Computed properties of BaMo2O6 (C2/m)

This crystal was derived from BaW2O6 (C2/m) by replacing W by Mo.

The geometry is from r2SCAN (VASP, 520 eV cutoff) under symmetry constraints. Single-point runs followed with the hybrid HSE06 (VASP) and OFR2 (VASP). Values from PBEsol (VASP) follow a separate relaxation.

Computing times, on virtual CPUs of a shared AMD EPYC server
Method | k-points | One run
r2SCAN (VASP) | 7×7×6 | not given
r2SCAN (GPAW) | 7×7×6 | 12 min on 8 CPUs
PBEsol (VASP) | 7×7×6 | not given
OFR2 (VASP) | 7×7×6 | not given
r2SCAN+rVV10 (VASP) | 7×7×6 | not given
HSE06 (VASP) | 6×6×6 | not given
HSEsol (VASP) | 4×4×3 | not given
PBEsol+DMFT (w2dynamics) | 8×8×6 | not given
One run is the wall time to compute the 9-atom cell from scratch, at fixed geometry with those k-points, plus any analysis of its bands, orbitals and charges, which differs between methods. HSE06 (VASP) takes its exact exchange from every second k-point along each axis. DMFT's k-points and times are for primitive cells, which can have fewer atoms, and one run covers its bands and all the iterations of its loop.

OFR2 is an orbital-free form of r2SCAN, made for metals, which takes the density's Laplacian in place of the kinetic energy density. OFR2 typically makes a semiconductor's gap 1.0 eV too narrow.

The crystal is monoclinic (C2/m). Its primitive cell in extended XYZ format, in Å:
9
Lattice="2.5087 -4.5178 -0.1056 2.5087 4.5178 -0.1056 -0.3904 0 6.0202" pbc="T T T"
O 1.61 0 4.222
O 3.017 0 1.587
O 0.819 1.7 1.899
O 3.808 -1.7 3.91
O 3.808 1.7 3.91
O 0.819 -1.7 1.899
Ba 0 0 0
Mo 2.314 -1.272 2.905
Mo 2.314 1.272 2.905

Ba has 6 O at 2.68 to 2.69 Å; Mo has 6 O at 1.85 to 2.16 Å.

Band gap (eV): r2SCAN gives 1.68, HSE06 gives 2.70, PBEsol gives 1.32, OFR2 gives 1.52
Formation energy (eV/atom): r2SCAN gives −2.506, PBEsol gives −2.384
Volume per atom (Å³): r2SCAN gives 15.12, PBEsol gives 14.80
Harmonic-mean electron mass (m_e): OFR2 gives 2.326

In r2SCAN the gap is indirect; the valence edge is mainly Mo d and O p; the conduction edge is mainly Mo d and O p. The machine-learned potential MACE-MPA-0 has no result, as it relaxes the crystal to another structure. Dynamical mean-field theory (PBEsol+DMFT in w2dynamics; U = 3.7 eV and J = 0.53 eV on Mo d; a static U of 8 eV on O p) describes the paramagnet at 600 K. Such results depend on U and J, and a gap is typically 0.6 eV off. The paramagnet is an insulator, whose states are 74% Mo d just below the gap and 69% just above. It has a gap of about 1.3 eV and no large unscreened d moment.